Magnetic moments of SrMnGa4O8 (Imm2)

The starting structure is that of BaCaGa4O8 (Imm2), with Ca replaced by Mn, and Ba replaced by Sr.

Method
VASP relaxed the atoms and the lattice in PBE+U, with PBE PAW potentials (O, Mn_pv, Ga_d, Sr_sv), a 520 eV cutoff, Gaussian smearing of 0.05 eV, U = 3.9 eV on Mn d and 5×5×5 k-points along the computed cell's own vectors. r2SCAN was run once at that geometry, with no U, from the same starting spins. The spins are collinear and spin–orbit coupling is left out, so no moment has an orbital part. An atom's moment is the part within a sphere round it, so the atoms' moments needn't add up to the cell's. In a test, such moments on V to Ni lay typically 0.2 to 0.4 μB from measured ordered moments. In a test, a search of spin orders like the one below ended with antiparallel spins for three in four known antiferromagnets, and with parallel ones for seven in eight ferromagnets.

Computing times, on virtual CPUs of a shared server
Method | k-points | Work | Runs | Total CPU time
PBE+U (VASP) | 5×5×5 | 1 cell of 14 atoms, relaxed | 6 | 4.6 h
r2SCAN (VASP) | 5×5×5 | 1 cell of 14 atoms, fixed geometry | 1 | 35 min
A total includes any relaxation, mostly from another method's geometry, and further runs for band edges, spin states, other properties or references, whose cells and meshes can differ.

The PBE+U formation energy is against the pure elements, each relaxed by the same method but with no U on Mn. It includes the fitted corrections of Wang et al. (2021) that the Materials Project uses: −0.687 eV for each O and −1.668 eV for each Mn. In a test on known compounds, such values lay typically 0.05 eV per atom from measured enthalpies, and over 0.18 in one case of ten. It doesn't show whether the crystal is stable against other compounds.

Structure
The crystal is orthorhombic (Imm2). Its 14-atom cell in fractional coordinates:
a, b, c = 6.588, 6.588, 6.588 Å; α, β, γ = 105.33°, 92.28°, 134.09°
O 0.2529 0.3909 0.4521
O 0.9388 0.8008 0.5479
O 0.5769 0.4011 0.8242
O 0.5769 0.7527 0.1758
O 0.9388 0.3909 0.138
O 0.2529 0.8008 0.862
O 0.4391 0.1075 0.3316
O 0.7759 0.1075 0.6684
Mn 0.9288 0.4288 0.5
Ga 0.6259 0.1735 0.8793
Ga 0.2942 0.1735 0.5476
Ga 0.2942 0.7466 0.1207
Ga 0.6259 0.7466 0.4524
Sr 0.9983 0.9983 0

Spin moments in μB, in the same order of atoms:
PBE+U: 0.01 0.01 0.00 0.00 0.01 0.01 0.02 0.02 4.66 0.01 0.01 0.01 0.01 0.00
r2SCAN: 0.02 0.02 0.00 0.00 0.02 0.02 0.02 0.02 4.59 0.01 0.01 0.01 0.01 0.00

Results
Property | Method and value
Net spin moment of the 14-atom cell | PBE+U gives 5.00 μB, r2SCAN gives 5.00 μB
Formation energy | PBE+U gives −2.360 eV/atom
Volume | PBE+U gives 13.39 Å³ per atom

In PBE+U the state given has parallel spins, and a gap at the computed k-points. Its spins started with sizes of 5 μB on Mn. The crystal was first relaxed from a start with parallel spins, and two other patterns of signs were then tried at that geometry. The first state is the one given. The nearest other had antiparallel spins that cancel, and lay within 1 meV per atom of Mn of it, above or below. So small a difference leaves the true order open. The relaxation kept the symmetry of the atoms and their starting spins. Any distortions of under 0.02 Å were then averaged out.